Relaxed structures: In4P2AsSb

In In4P2AsSb, one Sb atom in 4 was replaced by Ge, Sn or Te. All runs used one cell of 32 atoms, in which the atoms and the lattice relaxed.

In4P2AsSb (P1), relaxed in PBEsol:
32
Lattice="7.1422 -6.4373 0.0061 5.8439 2.1436 7.3659 -1.2993 -8.5864 7.366" pbc="T T T"
In 7.14 -6.437 0.149
P 0.649 -2.145 1.394
In 3.166 -2.147 1.888
P 3.858 -4.292 3.163
In 6.385 -8.587 3.511
In 6.385 -4.295 3.509
Sb 7.161 -10.731 5.067
Sb 7.161 -6.439 5.066
Sb 7.162 -2.148 5.064
In 2.783 -8.586 5.5
In 9.926 -6.44 5.503
In 2.784 -4.294 5.499
As 3.268 -10.731 6.978
As 3.268 -6.439 6.977
As 10.411 -4.292 6.98
As 3.269 -2.147 6.975
In 5.841 -10.732 7.513
In 5.841 -6.44 7.512
In 5.842 -2.148 7.51
P 6.492 -12.876 8.765
P 6.492 -8.585 8.763
P 6.493 -4.293 8.762
In 9.01 -8.588 9.257
In 1.867 -6.442 9.253
In 9.01 -4.296 9.256
P 9.701 -10.733 10.531
P 2.559 -8.587 10.527
P 9.702 -6.441 10.53
In 5.086 -8.589 10.874
In 5.086 -4.297 10.872
Sb 5.862 -6.442 12.429
In 8.627 -10.734 12.868

Ge substituting for Sb in In4P2AsSb (P1), 1 in 4, relaxed in PBEsol:
32
Lattice="7.1482 -6.3407 0.0198 5.8656 2.1142 7.4129 -1.2618 -8.4305 7.3683" pbc="T T T"
In 7.135 -6.349 0.163
P 0.665 -2.107 1.431
In 3.184 -2.111 1.898
P 3.893 -4.225 3.191
In 6.422 -8.273 3.577
In 6.413 -4.38 3.584
Sb 7.189 -10.508 5.098
Ge 7.204 -6.334 5.143
Sb 7.183 -2.157 5.107
In 2.826 -8.428 5.496
In 9.785 -6.341 5.508
In 2.804 -4.22 5.519
As 3.314 -10.548 6.992
As 3.333 -6.327 7.003
As 10.434 -4.259 7.029
As 3.291 -2.084 6.992
In 5.94 -6.321 7.413
In 5.879 -10.553 7.558
In 5.851 -2.089 7.557
P 6.54 -12.676 8.821
P 6.542 -8.418 8.79
P 6.526 -4.226 8.788
In 9.059 -8.438 9.289
In 1.914 -6.336 9.259
In 9.033 -4.208 9.302
P 9.744 -10.555 10.585
P 2.596 -8.435 10.576
P 9.768 -6.319 10.584
In 5.115 -8.446 10.879
In 5.116 -4.189 10.884
Sb 5.925 -6.323 12.484
In 8.683 -10.564 12.928

Sn substituting for Sb in In4P2AsSb (P1), 1 in 4, spin-polarized, relaxed in PBEsol:
32
Lattice="7.1886 -6.3332 0.0247 5.902 2.1099 7.4761 -1.265 -8.4212 7.4299" pbc="T T T"
In 7.198 -6.324 0.145
P 0.678 -2.111 1.381
In 3.19 -2.092 1.911
P 3.863 -4.214 3.211
In 6.417 -8.317 3.479
In 6.385 -4.32 3.484
Sb 7.237 -10.434 5.151
Sn 7.265 -6.321 5.22
Sb 7.232 -2.221 5.15
In 2.841 -8.422 5.554
In 9.993 -6.336 5.583
In 2.825 -4.208 5.575
As 3.323 -10.541 7.057
As 3.312 -6.32 7.083
As 10.525 -4.236 7.116
As 3.345 -2.1 7.079
In 5.901 -10.521 7.598
In 5.899 -6.314 7.599
In 5.911 -2.131 7.609
P 6.598 -12.638 8.86
P 6.577 -8.431 8.896
P 6.558 -4.218 8.922
In 9.103 -8.443 9.365
In 1.93 -6.32 9.365
In 9.08 -4.218 9.375
P 9.815 -10.534 10.698
P 2.657 -8.427 10.664
P 9.791 -6.327 10.676
In 5.179 -8.468 10.998
In 5.153 -4.155 11.022
Sb 5.97 -6.317 12.582
In 8.739 -10.56 13.037

Te substituting for Sb in In4P2AsSb (P1), 1 in 4, relaxed in PBEsol:
32
Lattice="7.129 -6.4847 0.0014 5.8544 2.1882 7.3854 -1.2996 -8.6471 7.3495" pbc="T T T"
In 7.13 -6.481 0.136
P 0.652 -2.15 1.383
In 3.17 -2.163 1.895
P 3.841 -4.335 3.154
In 6.352 -8.72 3.471
In 6.365 -4.246 3.474
Sb 7.158 -10.817 5.063
Te 7.157 -6.485 5.054
Sb 7.167 -2.151 5.075
In 2.772 -8.655 5.506
In 10.035 -6.46 5.534
In 2.8 -4.304 5.503
As 3.255 -6.48 6.949
As 3.256 -10.815 6.961
As 10.399 -4.284 6.983
As 3.257 -2.153 6.984
In 5.829 -10.808 7.516
In 5.839 -2.123 7.528
In 5.795 -6.468 7.605
P 6.495 -12.979 8.739
P 6.491 -8.646 8.754
P 6.497 -4.289 8.753
In 9.006 -8.617 9.279
In 1.884 -6.456 9.255
In 9.011 -4.3 9.266
P 9.699 -10.784 10.516
P 2.544 -8.639 10.497
P 9.682 -6.45 10.543
In 5.08 -8.64 10.877
In 5.099 -4.298 10.884
Sb 5.862 -6.472 12.41
In 8.644 -10.772 12.858
